Relaxed structures: Cd5Zn2S7

In Cd5Zn2S7, one Cd atom in 10 (site 5 of 5) was replaced by Al or Hg. All runs used one cell of 28 atoms, in which the atoms and the lattice relaxed.

Cd5Zn2S7 (P1), relaxed in r2SCAN:
28
Lattice="6.6999 2.0174 -0.0172 0.0004 8.068 0 -1.2494 -4.034 12.21" pbc="T T T"
Zn 6.681 2.017 0.043
Zn 6.682 6.051 0.043
S 4.383 2.017 0.576
S 4.383 6.051 0.576
Zn 3.747 4.034 1.675
Zn 3.747 8.068 1.675
S 1.401 0 1.939
S 1.401 4.034 1.939
Cd 0.682 2.017 3.302
Cd 0.683 6.051 3.302
S 4.876 4.034 3.718
S 4.876 8.068 3.718
Cd 4.272 2.017 5.129
Cd 4.272 6.051 5.129
S 1.785 2.017 5.583
S 1.785 6.051 5.583
Cd 1.178 0 6.98
Cd 1.178 4.034 6.98
S 5.39 2.017 7.405
S 5.39 6.051 7.405
Cd 4.797 0 8.816
Cd 4.797 4.034 8.816
S 2.303 0 9.244
S 2.303 4.034 9.244
Cd 1.727 -2.017 10.659
Cd 1.727 2.017 10.659
S -0.779 -2.017 11.115
S -0.779 2.017 11.115

Cd5Zn2S7 (P1), relaxed in PBEsol:
28
Lattice="6.6479 2.0023 -0.0153 0.0007 8.0068 0.0001 -1.2365 -4.0034 12.0948" pbc="T T T"
Zn 6.628 2.002 0.041
Zn 6.628 6.006 0.041
S 4.343 2.002 0.568
S 4.344 6.006 0.568
Zn 3.711 4.004 1.659
Zn 3.712 8.007 1.659
S 1.383 0 1.929
S 1.383 4.003 1.929
Cd 0.674 2.002 3.278
Cd 0.674 6.005 3.278
S 4.838 4.004 3.689
S 4.838 8.007 3.689
Cd 4.241 2.002 5.084
Cd 4.241 6.006 5.084
S 1.776 2.002 5.534
S 1.776 6.005 5.535
Cd 1.171 0 6.914
Cd 1.172 4.004 6.914
S 5.354 2.002 7.337
S 5.355 6.006 7.337
Cd 4.766 0 8.731
Cd 4.766 4.004 8.732
S 2.294 0 9.154
S 2.294 4.004 9.154
Cd 1.719 -2.001 10.551
Cd 1.719 2.002 10.551
S -0.765 -2.002 11.006
S -0.764 2.002 11.006

Cd5Zn2S7 (P1), relaxed in r2SCAN+rVV10:
28
Lattice="6.6678 2.0072 -0.0185 0.0005 8.0274 0 -1.2459 -4.0137 12.1656" pbc="T T T"
Zn 6.65 2.007 0.039
Zn 6.65 6.021 0.039
S 4.364 2.007 0.575
S 4.364 6.021 0.575
Zn 3.73 4.014 1.666
Zn 3.73 8.028 1.666
S 1.397 0 1.928
S 1.397 4.014 1.928
Cd 0.68 2.007 3.287
Cd 0.68 6.02 3.287
S 4.853 4.014 3.702
S 4.853 8.028 3.703
Cd 4.252 2.007 5.11
Cd 4.253 6.021 5.11
S 1.774 2.007 5.561
S 1.775 6.021 5.561
Cd 1.171 0 6.955
Cd 1.171 4.014 6.955
S 5.36 2.007 7.377
S 5.361 6.021 7.377
Cd 4.77 0 8.784
Cd 4.771 4.014 8.784
S 2.287 0 9.212
S 2.287 4.014 9.212
Cd 1.715 -2.007 10.625
Cd 1.715 2.007 10.625
S -0.781 -2.007 11.074
S -0.781 2.007 11.074

Al substituting for Cd (site 5 of 5) in Cd5Zn2S7 (P1), 1 in 10, relaxed in r2SCAN:
28
Lattice="6.6651 2.0114 -0.0191 -0.0128 8.0882 -0.0086 -1.2365 -4.055 12.1982" pbc="T T T"
Zn 0.023 8.075 0.001
Zn 0.055 4.062 0.071
S 4.281 2.027 0.357
S 4.415 6.037 0.535
Zn 3.715 4.05 1.634
Zn 3.689 8.058 1.592
S 1.371 0.004 1.92
S 1.401 4.034 1.964
Cd 0.657 6.071 3.306
Cd 0.705 2.011 3.37
S 4.803 8.111 3.625
S 4.841 3.995 3.658
Cd 4.234 6.058 5.025
Cd 4.229 2.003 5.124
S 1.761 6.082 5.583
S 1.758 2 5.685
Cd 1.117 -0.043 7.041
Cd 1.146 4.08 6.982
S 5.316 6.049 7.346
S 5.281 1.998 7.451
Cd 4.803 -0.063 8.818
Cd 4.734 4.068 8.786
S 2.272 -0.189 9.404
S 2.208 4.206 9.381
Al 1.755 -2.034 10.634
Cd 1.726 2.009 10.658
S -0.518 -2.026 11.078
S -0.773 2.006 11.076

Al substituting for Cd (site 5 of 5) in Cd5Zn2S7 (P1), 1 in 10, relaxed in PBEsol:
28
Lattice="6.6213 1.9958 -0.0179 -0.0124 8.0242 -0.0077 -1.227 -4.0217 12.082" pbc="T T T"
Zn 0.02 8.014 0.003
Zn 0.049 4.027 0.068
S 4.26 2.011 0.37
S 4.379 5.992 0.533
Zn 3.685 4.016 1.622
Zn 3.663 7.998 1.582
S 1.359 0.006 1.913
S 1.384 4 1.955
Cd 0.693 1.995 3.343
Cd 0.651 6.023 3.279
S 4.809 3.965 3.635
S 4.777 8.045 3.603
Cd 4.206 6.01 4.983
Cd 4.201 1.987 5.077
S 1.755 6.033 5.532
S 1.752 1.984 5.63
Cd 1.137 4.047 6.912
Cd 1.112 -0.042 6.97
S 5.286 6.001 7.277
S 5.256 1.986 7.376
Cd 4.775 -0.059 8.728
Cd 4.709 4.036 8.703
S 2.267 -0.167 9.295
S 2.205 4.156 9.273
Al 1.746 -2.017 10.526
Cd 1.716 1.994 10.556
S -0.53 -2.009 10.968
S -0.762 1.991 10.968

Al substituting for Cd (site 5 of 5) in Cd5Zn2S7 (P1), 1 in 10, relaxed in r2SCAN+rVV10:
28
Lattice="6.6311 2.0007 -0.0201 -0.014 8.0492 -0.0098 -1.231 -4.0371 12.1528" pbc="T T T"
Zn 0.016 8.037 0.001
Zn 0.052 4.04 0.069
S 4.26 2.017 0.359
S 4.391 6.006 0.533
Zn 3.697 4.028 1.626
Zn 3.671 8.019 1.579
S 1.365 0.004 1.911
S 1.395 4.014 1.955
Cd 0.655 6.042 3.292
Cd 0.708 2.001 3.359
S 4.819 3.972 3.641
S 4.778 8.073 3.605
Cd 4.216 6.028 4.999
Cd 4.212 1.992 5.105
S 1.752 6.054 5.56
S 1.75 1.989 5.666
Cd 1.113 -0.043 7.02
Cd 1.142 4.062 6.956
S 5.285 6.018 7.311
S 5.251 1.985 7.424
Cd 4.776 -0.067 8.787
Cd 4.707 4.048 8.75
S 2.191 4.181 9.343
S 2.258 -0.187 9.369
Al 1.741 -2.027 10.597
Cd 1.713 1.998 10.617
S -0.525 -2.018 11.039
S -0.776 1.994 11.033

Hg substituting for Cd (site 5 of 5) in Cd5Zn2S7 (P1), 1 in 10, relaxed in r2SCAN:
28
Lattice="6.7028 2.0177 -0.0185 0.0005 8.0689 0.0001 -1.2522 -4.0345 12.2239" pbc="T T T"
Zn 6.688 2.014 0.042
Zn 6.683 6.056 0.043
S 4.393 2.017 0.599
S 4.383 6.053 0.576
Zn 3.745 4.041 1.68
Zn 3.745 8.063 1.682
S 1.4 0 1.942
S 1.4 4.035 1.939
Cd 0.681 2.018 3.304
Cd 0.681 6.051 3.306
S 4.877 4.036 3.722
S 4.878 8.068 3.724
Cd 4.274 2.018 5.133
Cd 4.275 6.051 5.137
S 1.786 2.018 5.583
S 1.787 6.051 5.585
Cd 1.177 0 6.981
Cd 1.178 4.035 6.982
S 5.394 2.019 7.408
S 5.395 6.051 7.412
Cd 4.8 0.001 8.817
Cd 4.801 4.035 8.823
S 2.307 0.013 9.241
S 2.309 4.022 9.242
Hg 1.723 -2.017 10.691
Cd 1.724 2.017 10.672
S -0.804 -2.017 11.13
S -0.782 2.017 11.126

Hg substituting for Cd (site 5 of 5) in Cd5Zn2S7 (P1), 1 in 10, relaxed in PBEsol:
28
Lattice="6.6513 2.0029 -0.0164 0.0008 8.009 0.0001 -1.2393 -4.0045 12.107" pbc="T T T"
Zn 6.633 1.999 0.042
Zn 6.63 6.011 0.042
S 4.352 2.002 0.59
S 4.343 6.008 0.568
Zn 3.71 4.011 1.664
Zn 3.71 8.004 1.666
S 1.382 0 1.932
S 1.382 4.005 1.929
Cd 0.673 2.003 3.279
Cd 0.674 6.006 3.282
S 4.84 4.007 3.693
S 4.841 8.008 3.695
Cd 4.243 2.003 5.087
Cd 4.244 6.007 5.092
S 1.777 2.003 5.534
S 1.778 6.006 5.537
Cd 1.172 0.001 6.914
Cd 1.173 4.004 6.916
S 5.36 2.004 7.339
S 5.36 6.007 7.344
Cd 4.768 0.001 8.732
Cd 4.772 4.004 8.737
S 2.297 0.013 9.151
S 2.301 3.992 9.152
Hg 1.714 -2.002 10.577
Cd 1.716 2.003 10.563
S -0.788 -2.002 11.02
S -0.768 2.003 11.016

Hg substituting for Cd (site 5 of 5) in Cd5Zn2S7 (P1), 1 in 10, relaxed in r2SCAN+rVV10:
28
Lattice="6.6699 2.0071 -0.0197 0.0005 8.0266 0.0001 -1.2485 -4.0132 12.1789" pbc="T T T"
Zn 6.656 2.003 0.038
Zn 6.651 6.024 0.04
S 4.374 2.006 0.599
S 4.363 6.021 0.574
Zn 3.728 4.02 1.671
Zn 3.728 8.02 1.673
S 1.396 0 1.93
S 1.395 4.013 1.928
Cd 0.678 2.007 3.289
Cd 0.679 6.019 3.29
S 4.854 4.015 3.706
S 4.855 8.025 3.708
Cd 4.253 2.007 5.113
Cd 4.255 6.02 5.118
S 1.775 2.007 5.561
S 1.776 6.02 5.562
Cd 1.171 -0.001 6.956
Cd 1.172 4.014 6.958
S 5.364 2.008 7.38
S 5.365 6.019 7.384
Cd 4.773 0.001 8.784
Cd 4.774 4.014 8.791
S 2.289 0.012 9.209
S 2.291 4.002 9.21
Cd 1.712 2.007 10.637
Hg 1.712 -2.006 10.66
S -0.805 -2.007 11.088
S -0.784 2.007 11.085
